Trigonal PdCo6Au2In3 from first principles

This crystal was modelled from PdNi6Cu2In3 (P3m1; itself made from Ni2In by substitution) by replacing Cu by Au, then replacing Ni by Co.

Method
Structure relaxed by PBEsol in the program VASP. Also run on that structure: r2SCAN (GPAW) and TASK (VASP). Relaxed separately: the machine-learned potential MACE-MPA-0.

Computing times, on virtual CPUs of a shared Intel Xeon server
Method | k-points | One run
PBEsol (VASP) | 9×9×3 | not given
r2SCAN (GPAW) | 9×9×3 | 20 min on 8 CPUs
TASK (VASP) | 9×9×3 | not given
MACE-MPA-0 | n/a | under 1 s on 1 CPU
One run is the wall time to compute the 12-atom cell from scratch, at fixed geometry with those k-points, plus any analysis of its bands, orbitals and charges, which differs between methods.

An atom moved by 1.1 Å as the cell relaxed, so its bonds may not be those that it was built with. A machine-learned potential finds that this structure, once disturbed, distorts and gains at least 54 meV per atom. TASK is a meta-GGA for band gaps, whose exchange depends strongly on the kinetic energy density, with LDA correlation. The density of states is a broadened average over interpolated bands, and can be 20% or more from the value at the Fermi level itself. The spins were started parallel, and another order may lie lower.

Properties
Method | Formation energy (eV/atom) | Spin moment per atom (μB) | Volume per atom (Å³) | Density of states within 0.4 eV of E_F (states/eV per atom)
PBEsol | 0.194 | 0.75 | 14.95 | 1.15
MACE-MPA-0 | 0.191 | n/a | 15.96 | n/a
r2SCAN | n/a | 0.92 | n/a | 0.62
TASK | n/a | 0.95 | n/a | 0.67

It has no band gap in PBEsol, and the states at the Fermi level are mainly Co d.

Stability
At 0 K, MACE-MPA-0 finds it unstable against strain. In PBEsol it is unstable against its elements.

Structure
The crystal is trigonal (P3m1). Its primitive cell in POSCAR format:
PdCo6Au2In3
1.0
4.2114 0 0
-2.1057 3.6471 0
0 0 11.6818
Co Au Pd In
6 2 1 3
Direct
0.3333 0.6667 0.3099
0.3333 0.6667 0.1206
0 0 0.255
0.6667 0.3333 0.1664
0.3333 0.6667 0.7252
0.3333 0.6667 0.5146
0 0 0.8097
0.6667 0.3333 0.6655
0 0 0.0444
0.6667 0.3333 0.3948
0 0 0.5588
0.6667 0.3333 0.9349